Relaxed structures: Cd2SeTe

In Cd2SeTe, every Cd atom was replaced by Hg or Pb. Each began in the structure of Cd2SeTe, and the atoms and the lattice relaxed within its symmetry.

Cd2SeTe (R-3m), unstable to distortion according to a learned potential, relaxed in PBEsol (VASP):
{"group": "R-3m", "cell": {"a": 4.093, "c": 20.425}, "sites": [["Cd", "6c", 0, 0, 0.2558], ["Se", "3a", 0, 0, 0], ["Te", "3b", 0, 0, 0.5]]}

Cd2SeTe (R-3m), unstable to distortion according to a learned potential, relaxed in vdW-DF (SIESTA):
{"group": "R-3m", "cell": {"a": 4.285, "c": 21.198}, "sites": [["Cd", "6c", 0, 0, 0.2554], ["Se", "3a", 0, 0, 0], ["Te", "3b", 0, 0, 0.5]]}

Hg2SeTe (R-3m), unstable to distortion according to a learned potential, relaxed in PBEsol (VASP):
{"group": "R-3m", "cell": {"a": 4.127, "c": 20.383}, "sites": [["Hg", "6c", 0, 0, 0.2548], ["Se", "3a", 0, 0, 0], ["Te", "3b", 0, 0, 0.5]]}

Hg2SeTe (R-3m), unstable to distortion according to a learned potential, relaxed in vdW-DF (SIESTA):
{"group": "R-3m", "cell": {"a": 4.324, "c": 21.263}, "sites": [["Hg", "6c", 0, 0, 0.2554], ["Se", "3a", 0, 0, 0], ["Te", "3b", 0, 0, 0.5]]}

Pb2SeTe (R-3m), relaxed in vdW-DF (SIESTA):
{"group": "R-3m", "cell": {"a": 4.636, "c": 22.712}, "sites": [["Pb", "6c", 0, 0, 0.255], ["Se", "3a", 0, 0, 0], ["Te", "3b", 0, 0, 0.5]]}

Hg2SeTe (R-3m), held on the lattice of Cd2SeTe, relaxed in PBEsol (VASP):
{"group": "R-3m", "cell": {"a": 4.093, "c": 20.426}, "sites": [["Hg", "6c", 0, 0, 0.2549], ["Se", "3a", 0, 0, 0], ["Te", "3b", 0, 0, 0.5]]}

Hg2SeTe (R-3m), held on the lattice of Cd2SeTe, relaxed in vdW-DF (SIESTA):
{"group": "R-3m", "cell": {"a": 4.285, "c": 21.198}, "sites": [["Hg", "6c", 0, 0, 0.2553], ["Se", "3a", 0, 0, 0], ["Te", "3b", 0, 0, 0.5]]}
